Trigonal CsSbS2 from first principles

This crystal was modelled from CsBiS2 (R-3m) by replacing Bi by Sb.

Method
We optimised the atoms and lattice with plane-wave HSE06 in VASP, keeping the symmetry. For comparison we relaxed it with r2SCAN (VASP) and the machine-learned potential MACE-MPA-0.

Computing times, on virtual CPUs of a shared Intel Xeon server
Method | k-points | One run
HSE06 (VASP) | 5×5×5 | not given
r2SCAN (VASP) | 8×8×8 | not given
rSCAN (GPAW) | 8×8×8 | 10 min on 2 CPUs
TASK (GPAW) | 8×8×8 | 5.2 min on 2 CPUs
DD-RSH-CAM (VASP) | 4×4×4 | not given
MACE-MPA-0 | n/a | under 1 s on 1 CPU
One run is the wall time to compute the 4-atom cell from scratch, at fixed geometry with those k-points, plus any analysis of its bands, orbitals and charges, which differs between methods. One run of DD-RSH-CAM (VASP) leaves out the run for its permittivity. Semilocal runs correct the energies, forces and stresses of HSE06 (VASP) for a coarse k-mesh, and a single run's time leaves them out.

A machine-learned potential finds that this structure, once disturbed, distorts and gains at least 62 meV per atom. Spin-orbit coupling is left out of the properties listed below, though the crystal holds Sb. The formation energy's elemental references include the S8 molecule.

Structure
The crystal is trigonal (R-3m). Its primitive cell in POSCAR format:
CsSbS2
1.0
-4.0853 0 0
2.0426 -3.538 0
2.0426 1.1793 8.0359
S Cs Sb
2 1 1
Direct
0.4563 0.2282 0.6845
0.5437 0.7718 0.3155
0 0 0
0 0.5 0.5

Stability
At 0 K, PBEsol in the program VASP finds no imaginary vibration at the zone centre, though MACE-MPA-0 finds a vibration that is very soft or unstable.

Properties
Band gap (eV): HSE06 gives 1.30, r2SCAN gives 0.97
Formation energy (eV/atom): HSE06 gives −0.632, r2SCAN gives −0.754, MACE-MPA-0 gives −0.640
Volume per atom (Å³): HSE06 gives 29.04, r2SCAN gives 29.35, MACE-MPA-0 gives 30.39
Bulk modulus (GPa): MACE-MPA-0 gives 39

In HSE06 the gap is indirect. Local-orbital vdW-DF-C09 in the program SIESTA disagrees on the formation energy, giving −0.950 eV/atom. All-electron LDA in the program FLEUR disagrees on the band gap, giving 0.64 eV.

Experiment
A sample of this composition has been made, with a cell that fits P21/c (Kanishcheva et al., 1980).